Relaxed structures: BaMnPBi

A uniaxial stress strained BaMnPBi along [001]. Positive strain is tensile. Indices refer to the conventional cell of the ordered crystal (I4/mmm). The atoms and the rest of the lattice relaxed, so that the only stress is the imposed one.

BaMnPBi (I4/mmm), -1.5% uniaxial strain along [001], spin-polarized, not the ground state, relaxed in PBE (VASP):
{"group": "I4/mmm", "cell": {"a": 4.406, "c": 22.749}, "sites": [["Ba", "4e", 0, 0, 0.1294], ["Bi", "4c", 0, 0.5, 0], ["Mn", "4d", 0, 0.5, 0.25], ["P", "4e", 0, 0, 0.2973]]}

BaMnPBi (I4/mmm), -3% uniaxial strain along [001], spin-polarized, not the ground state, relaxed in PBE (VASP):
{"group": "I4/mmm", "cell": {"a": 4.422, "c": 22.403}, "sites": [["Ba", "4e", 0, 0, 0.1294], ["Bi", "4c", 0, 0.5, 0], ["Mn", "4d", 0, 0.5, 0.25], ["P", "4e", 0, 0, 0.2971]]}

BaMnPBi (I4/mmm), -4.5% uniaxial strain along [001], spin-polarized, not the ground state, relaxed in PBE (VASP):
{"group": "I4/mmm", "cell": {"a": 4.441, "c": 22.056}, "sites": [["Ba", "4e", 0, 0, 0.1295], ["Bi", "4c", 0, 0.5, 0], ["Mn", "4d", 0, 0.5, 0.25], ["P", "4e", 0, 0, 0.2967]]}

BaMnPBi (I4/mmm), -4.5% uniaxial strain along [001], other dimensions held, spin-polarized, not the ground state, relaxed in PBE (VASP):
{"group": "I4/mmm", "cell": {"a": 4.39, "c": 22.056}, "sites": [["Ba", "4e", 0, 0, 0.1294], ["Bi", "4c", 0, 0.5, 0], ["Mn", "4d", 0, 0.5, 0.25], ["P", "4e", 0, 0, 0.2974]]}
